Relaxed structures: InN

Films of InN with (11-20) faces were cut to different thicknesses. Each has the bulk's composition, and bare surfaces. The in-plane lattice was held at the bulk's, and all atoms relaxed.

InN (P63mc), relaxed in PBE+D3(BJ) (CP2K):
{"group": "P6_3mc", "cell": {"a": 3.574, "c": 5.782}, "sites": [["In", "2b", "1/3", "2/3", 0.9982], ["N", "2b", "1/3", "2/3", 0.3767]]}

The (11-20) surface of InN (P63mc), 3.6 Å film, relaxed in r2SCAN (VASP):
8
Lattice="5.7278 0 0 0 6.1511 0 0 0 14.7874" pbc="T T F"
N 3.652 1.043 6.484
N 0.788 5.108 6.484
In 5.656 0.794 6.874
In 2.792 5.357 6.874
In 2.792 2.282 7.914
In 5.656 3.869 7.914
N 0.788 2.033 8.303
N 3.652 4.118 8.303

The (11-20) surface of InN (P63mc), 3.6 Å film, relaxed in PBE+D3(BJ) (CP2K):
8
Lattice="5.7819 0 0 0 6.1905 0 0 0 14.7874" pbc="T T F"
N 3.682 1.058 6.449
N 0.791 5.133 6.449
In 5.714 0.81 6.853
In 2.823 5.38 6.853
In 2.823 2.285 7.934
In 5.714 3.906 7.934
N 0.791 2.037 8.339
N 3.682 4.153 8.339

The (11-20) surface of InN (P63mc), 5.4 Å film, relaxed in r2SCAN (VASP):
12
Lattice="5.7278 0 0 0 6.1511 0 0 0 16.5748" pbc="T T F"
N 3.605 1.078 6.474
N 0.742 5.073 6.474
In 5.652 0.835 6.662
In 2.788 5.316 6.662
N 0.754 2.033 8.287
In 2.928 2.08 8.287
In 0.064 4.071 8.287
N 3.618 4.118 8.287
In 5.652 0.835 9.913
In 2.788 5.316 9.913
N 3.605 1.078 10.101
N 0.742 5.073 10.101

The (11-20) surface of InN (P63mc), 5.4 Å film, relaxed in PBE+D3(BJ) (CP2K):
12
Lattice="5.7819 0 0 0 6.1905 0 0 0 16.5748" pbc="T T F"
N 3.634 1.099 6.43
N 0.743 5.092 6.43
In 5.705 0.843 6.638
In 2.814 5.347 6.638
N 0.767 2.046 8.287
In 2.964 2.084 8.287
In 0.073 4.107 8.287
N 3.658 4.145 8.287
In 5.705 0.843 9.937
In 2.814 5.347 9.937
N 3.634 1.099 10.145
N 0.743 5.092 10.145

The (11-20) surface of InN (P63mc), 7.1 Å film, relaxed in r2SCAN (VASP):
16
Lattice="5.7278 0 0 0 6.1511 0 0 0 18.3622" pbc="T T F"
N 3.602 1.06 6.483
N 0.738 5.091 6.483
In 5.642 0.839 6.728
In 2.779 5.312 6.728
In 2.905 2.078 8.225
In 0.041 4.073 8.225
N 0.739 2.038 8.3
N 3.603 4.113 8.3
In 0.041 0.997 10.137
N 3.603 1.037 10.062
N 0.739 5.114 10.062
In 2.905 5.154 10.137
In 2.779 2.237 11.634
In 5.642 3.915 11.634
N 0.738 2.015 11.879
N 3.602 4.136 11.879

The (11-20) surface of InN (P63mc), 7.1 Å film, relaxed in PBE+D3(BJ) (CP2K):
16
Lattice="5.7819 0 0 0 6.1905 0 0 0 18.3622" pbc="T T F"
N 3.629 1.082 6.43
N 0.738 5.109 6.43
In 5.692 0.845 6.7
In 2.801 5.346 6.7
In 2.938 2.086 8.216
In 0.047 4.105 8.216
N 0.751 2.05 8.291
N 3.642 4.14 8.291
In 0.047 1.01 10.146
N 3.642 1.045 10.071
N 0.751 5.146 10.071
In 2.938 5.181 10.146
In 2.801 2.251 11.662
In 5.692 3.94 11.662
N 0.738 2.013 11.932
N 3.629 4.177 11.932
